Relaxed structures: Ca4ZnSe5

In Ca4ZnSe5, every Se atom was replaced by S or Te. Each began in the structure of Ca4ZnSe5, and the atoms and the lattice relaxed within its symmetry.

Ca4ZnS5 (R-3m), unstable to distortion according to a learned potential, relaxed in PBEsol (VASP):
{"group": "R-3m", "cell": {"a": 3.907, "c": 47.578}, "sites": [["Ca", "6c", 0, 0, 0.2014], ["Ca", "6c", 0, 0, 0.3959], ["S", "3b", 0, 0, 0.5], ["S", "6c", 0, 0, 0.0972], ["S", "6c", 0, 0, 0.3057], ["Zn", "3a", 0, 0, 0]]}

Ca4ZnTe5 (R-3m), unstable to distortion according to a learned potential, relaxed in PBEsol (VASP):
{"group": "R-3m", "cell": {"a": 4.356, "c": 53.886}, "sites": [["Ca", "6c", 0, 0, 0.201], ["Ca", "6c", 0, 0, 0.3969], ["Te", "3b", 0, 0, 0.5], ["Te", "6c", 0, 0, 0.0979], ["Te", "6c", 0, 0, 0.3054], ["Zn", "3a", 0, 0, 0]]}

Ca4ZnS5 (R-3m), held on the lattice of Ca4ZnSe5, relaxed in r2SCAN (VASP):
{"group": "R-3m", "cell": {"a": 4.117, "c": 50.35}, "sites": [["Ca", "6c", 0, 0, 0.2013], ["Ca", "6c", 0, 0, 0.3961], ["S", "3b", 0, 0, 0.5], ["S", "6c", 0, 0, 0.0974], ["S", "6c", 0, 0, 0.3053], ["Zn", "3a", 0, 0, 0]]}

Ca4ZnS5 (R-3m), held on the lattice of Ca4ZnSe5, relaxed in PBEsol (VASP):
{"group": "R-3m", "cell": {"a": 4.074, "c": 49.79}, "sites": [["Ca", "6c", 0, 0, 0.2013], ["Ca", "6c", 0, 0, 0.396], ["S", "3b", 0, 0, 0.5], ["S", "6c", 0, 0, 0.0974], ["S", "6c", 0, 0, 0.3056], ["Zn", "3a", 0, 0, 0]]}
